Relaxed structures: CoNiSi4

One point defect at a time was put into CoNiSi4: Co-on-Si antisite (4-fold site); Co-on-Si antisite (10-fold site). The perfect cell has 24 atoms. Its lattice was held, and the atoms relaxed.

CoNiSi4 (R-3m), relaxed in PBEsol (GPAW):
{"group": "R-3m", "cell": {"a": 3.777, "c": 18.553}, "sites": [["Co", "3a", 0, 0, 0], ["Ni", "3b", 0, 0, 0.5], ["Si", "6c", 0, 0, 0.123], ["Si", "6c", 0, 0, 0.3732]]}

A neutral Co-on-Si antisite (4-fold site) in CoNiSi4 (R-3m), 24-atom cell, spin-polarized, relaxed in PBEsol (GPAW):
{"group": "R3m", "cell": {"a": 7.553, "c": 18.553}, "sites": [["Co", "3a", 0, 0, 0.1235], ["Co", "3a", 0, 0, 0.9985], ["Co", "9b", 0.0008, 0.5004, 0], ["Ni", "3a", 0, 0, 0.5004], ["Ni", "9b", 0.0066, 0.5033, 0.5005], ["Si", "3a", 0, 0, 0.3734], ["Si", "3a", 0, 0, 0.6265], ["Si", "3a", 0, 0, 0.8768], ["Si", "9b", 0.0009, 0.5004, 0.1231], ["Si", "9b", 0.0079, 0.504, 0.8751], ["Si", "9b", 0.1669, 0.3337, 0.9599], ["Si", "9b", 0.169, 0.3381, 0.7084]]}

A neutral Co-on-Si antisite (10-fold site) in CoNiSi4 (R-3m), 24-atom cell, spin-polarized, relaxed in PBEsol (GPAW):
{"group": "R3m", "cell": {"a": 7.553, "c": 18.553}, "sites": [["Co", "3a", 0, 0, 0.0005], ["Co", "3a", 0, 0, 0.3744], ["Co", "9b", 0.1678, 0.3356, 0.3327], ["Ni", "3a", 0, 0, 0.5021], ["Ni", "9b", 0.0003, 0.5002, 0.4998], ["Si", "3a", 0, 0, 0.1231], ["Si", "3a", 0, 0, 0.6271], ["Si", "3a", 0, 0, 0.8769], ["Si", "9b", 0.0002, 0.5001, 0.3732], ["Si", "9b", 0.0004, 0.5002, 0.8766], ["Si", "9b", 0.006, 0.503, 0.1221], ["Si", "9b", 0.1681, 0.3363, 0.961]]}
